Computed properties of TiWGe2Si2 (C2)

This crystal was built from TiTaGe2Si2 (C2; itself made from TiSi2 by substitution) by replacing Ta by W.

The geometry is from PBEsol (our DFT code, 420 eV cutoff) under symmetry constraints. Single-point runs followed with LAK (VASP). Values from the machine-learned potential SevenNet-l3i5 follow a separate relaxation.

Computing times, on virtual CPUs of a shared Intel Xeon (Granite Rapids) server
Method | k-points | One run
PBEsol (our DFT code) | 9×9×8 | 3 min on 1 CPU
LAK (VASP) | 9×9×8 | not given
SevenNet-l3i5 | n/a | under 1 s on 1 CPU
One run is the wall time to compute the 6-atom cell from scratch, at fixed geometry with those k-points, plus any analysis of its bands, orbitals and charges, which differs between methods.

The density of states is a broadened average over interpolated bands, and can be 20% or more from the value at the Fermi level itself.

The crystal is monoclinic, C2 (No. 5), with a = 4.749 Å, b = 8.418 Å, c = 4.918 Å, β = 118.7°. Its sites are Si 2a (0, 0.848, 0), 2b (0, 0.907, 1/2); Ti 2a (0, 0.497, 0); Ge 2a (0, 0.156, 0), 2b (0, 0.587, 1/2); W 2b (0, 0.255, 1/2).

Method | Formation energy (eV/atom) | Volume per atom (Å³) | Bulk modulus (GPa) | Density of states at E_F (states/eV per atom)
PBEsol | −0.358 | 14.37 | n/a | 0.41
SevenNet-l3i5 | −0.334 | 14.99 | 170 | n/a
LAK | n/a | n/a | n/a | 0.33

It has no band gap in PBEsol, and the states at the Fermi level are mainly Ti d and W d.

At 0 K, SevenNet-l3i5 finds no imaginary vibration in a supercell of 48 atoms.